Crystal record: Ba2CaRu3O9 (R-3m)

Ba2CaRu3O9 was modelled from BaRuO3 (R-3m) by replacing 33.3% of the Ba by Sr in an ordered pattern, then replacing Sr by Ca.

We optimised the atoms and lattice with plane-wave r2SCAN in VASP, keeping the symmetry. For comparison we relaxed it with PBEsol (VASP) and the machine-learned potential SevenNet-l3i5.

Computing times, on virtual CPUs of a shared Intel Xeon server
Method | k-points | One run
r2SCAN (VASP) | 7×7×7 | 3.2 min on 8 CPUs
PBEsol (VASP) | 7×7×7 | 1.8 min on 8 CPUs
SevenNet-l3i5 | n/a | under 1 s on 1 CPU
One run is the wall time to compute the 15-atom cell from scratch, at fixed geometry with those k-points, plus any analysis of its bands, orbitals and charges, which differs between methods.

A machine-learned potential finds that this structure, once disturbed, distorts and gains at least 28 meV per atom. The density of states is a broadened average over interpolated bands, and can be 20% or more from the value at the Fermi level itself.

The crystal is trigonal (R-3m). Its primitive cell in POSCAR format:
Ba2CaRu3O9
1.0
-2.8294 4.9006 0
2.8294 4.9006 0
-2.8294 -1.6335 -7.1624
O Ru Ca Ba
9 3 1 2
Direct
0.5 0.5 0
0.5 0 0
0 0.5 0
0.2413 0.0397 0.3207
0.7587 0.9603 0.6793
0.719 0.0397 0.3207
0.281 0.9603 0.6793
0.719 0.562 0.3207
0.281 0.438 0.6793
0.5 0 0.5
0.3828 0.2344 0.8515
0.6172 0.7656 0.1485
0 0 0
0.2182 0.5635 0.3453
0.7818 0.4365 0.6547

At 0 K, SevenNet-l3i5 finds it unstable, with imaginary vibration at the zone centre (down to 187i cm⁻¹).

Formation energy (eV/atom): r2SCAN gives −1.987, PBEsol gives −1.878, SevenNet-l3i5 gives −1.710
Volume per atom (Å³): r2SCAN gives 13.24, PBEsol gives 12.96, SevenNet-l3i5 gives 13.81
Bulk modulus (GPa): SevenNet-l3i5 gives 106
Density of states within 0.4 eV of E_F (states/eV per atom): r2SCAN gives 0.58, PBEsol gives 0.59

It has no band gap in r2SCAN, and the states at the Fermi level are mainly Ru d and O p. PBEsol+DMFT in the program w2dynamics has no result, as it moved more charge than its fixed density allows.